Relaxed structures: Cd3SnSe4

One point defect at a time was put into Cd3SnSe4: Se vacancy (next to 2 Cd and 4 Sn); Sn vacancy. The perfect cell has 32 atoms. Its lattice was held, and the atoms relaxed.

A neutral Se vacancy (next to 2 Cd and 4 Sn) in Cd3SnSe4 (P4/mmm), 32-atom cell, relaxed in r2SCAN (VASP):
{"group": "Fmm2", "cell": {"a": 11.567, "b": 22.965, "c": 11.567}, "sites": [["Cd", "8b", 0.25, 0.25, 0.2494], ["Cd", "8c", 0, 0.1236, 0.2532], ["Cd", "8c", 0, 0.1339, 0.7523], ["Cd", "8c", 0, 0.2491, 0.5019], ["Cd", "16e", 0.2498, 0.127, 0.9994], ["Se", "4a", 0, 0, 0.2265], ["Se", "8b", 0.25, 0.25, 0.4991], ["Se", "8c", 0, 0.1247, 0.5058], ["Se", "8c", 0, 0.1275, 0.9939], ["Se", "8c", 0, 0.2462, 0.2509], ["Se", "8d", 0.2426, 0, 0.4909], ["Se", "16e", 0.2482, 0.1273, 0.2484], ["Sn", "4a", 0, 0, 0.5711], ["Sn", "4a", 0, 0, 0.9834], ["Sn", "8d", 0.2403, 0, 0.7478]]}

A neutral Se vacancy (next to 2 Cd and 4 Sn) in Cd3SnSe4 (P4/mmm), 32-atom cell, relaxed in PBEsol (VASP):
{"group": "Fmm2", "cell": {"a": 11.448, "b": 22.738, "c": 11.448}, "sites": [["Cd", "8b", 0.25, 0.25, 0.2492], ["Cd", "8c", 0, 0.1235, 0.252], ["Cd", "8c", 0, 0.1331, 0.752], ["Cd", "8c", 0, 0.2488, 0.5015], ["Cd", "16e", 0.2497, 0.1269, 0.9993], ["Se", "4a", 0, 0, 0.2268], ["Se", "8b", 0.25, 0.25, 0.499], ["Se", "8c", 0, 0.1238, 0.5038], ["Se", "8c", 0, 0.1273, 0.9955], ["Se", "8c", 0, 0.2463, 0.2509], ["Se", "8d", 0.2423, 0, 0.4926], ["Se", "16e", 0.2494, 0.1272, 0.2485], ["Sn", "4a", 0, 0, 0.5749], ["Sn", "4a", 0, 0, 0.9805], ["Sn", "8d", 0.2409, 0, 0.7479]]}

A neutral Sn vacancy in Cd3SnSe4 (P4/mmm), 32-atom cell, relaxed in r2SCAN (VASP):
{"group": "I4/mmm", "cell": {"a": 8.179, "c": 22.965}, "sites": [["Cd", "4d", 0, 0.5, 0.25], ["Cd", "4e", 0, 0, 0.2437], ["Cd", "16m", 0.2459, 0.2459, 0.1262], ["Se", "4e", 0, 0, 0.1256], ["Se", "4e", 0, 0, 0.3782], ["Se", "8f", 0.25, 0.25, 0.25], ["Se", "8g", 0, 0.5, 0.1268], ["Se", "8h", 0.2407, 0.2407, 0.5], ["Sn", "2b", 0, 0, 0.5], ["Sn", "4c", 0, 0.5, 0]]}

A neutral Sn vacancy in Cd3SnSe4 (P4/mmm), 32-atom cell, relaxed in PBEsol (VASP):
{"group": "I4/mmm", "cell": {"a": 8.095, "c": 22.738}, "sites": [["Cd", "4d", 0, 0.5, 0.25], ["Cd", "4e", 0, 0, 0.2448], ["Cd", "16m", 0.2462, 0.2462, 0.1261], ["Se", "4e", 0, 0, 0.1263], ["Se", "4e", 0, 0, 0.3763], ["Se", "8f", 0.25, 0.25, 0.25], ["Se", "8g", 0, 0.5, 0.1261], ["Se", "8h", 0.2451, 0.2451, 0.5], ["Sn", "2b", 0, 0, 0.5], ["Sn", "4c", 0, 0.5, 0]]}
